Relaxed structures: GdB3O6

In GdB3O6, one Gd atom in 4 was replaced by Y or Sm. All runs used one cell of 40 atoms, in which the atoms and the lattice relaxed.

Y substituting for Gd in GdB3O6 (C2/c), 1 in 4, spin-polarized, relaxed in PBEsol (VASP):
{"group": "C2", "cell": {"a": 10.3, "b": 8.005, "c": 9.628, "beta": 103.28}, "sites": [["B", "2a", 0, 0.1556, 0], ["B", "2b", 0, 0.655, 0.5], ["B", "4c", 0.08, 0.311, 0.8041], ["B", "4c", 0.0802, 0.812, 0.306], ["B", "4c", 0.1695, 0.9387, 0.9446], ["B", "4c", 0.1703, 0.4378, 0.446], ["B", "4c", 0.2491, 0.0946, 0.7485], ["Gd", "2a", 0, 0.5761, 0], ["Gd", "4c", 0.25, 0.174, 0.2506], ["O", "4c", 0.0222, 0.2664, 0.1269], ["O", "4c", 0.0226, 0.7655, 0.6267], ["O", "4c", 0.1214, 0.9701, 0.3246], ["O", "4c", 0.1234, 0.0623, 0.0221], ["O", "4c", 0.1235, 0.5619, 0.5222], ["O", "4c", 0.1236, 0.4681, 0.8224], ["O", "4c", 0.1251, 0.1871, 0.7257], ["O", "4c", 0.1269, 0.7811, 0.9272], ["O", "4c", 0.1269, 0.2804, 0.4286], ["O", "4c", 0.1279, 0.6889, 0.2291], ["O", "4c", 0.2267, 0.9831, 0.622], ["O", "4c", 0.2283, 0.4842, 0.1242], ["Y", "2b", 0, 0.0788, 0.5]]}
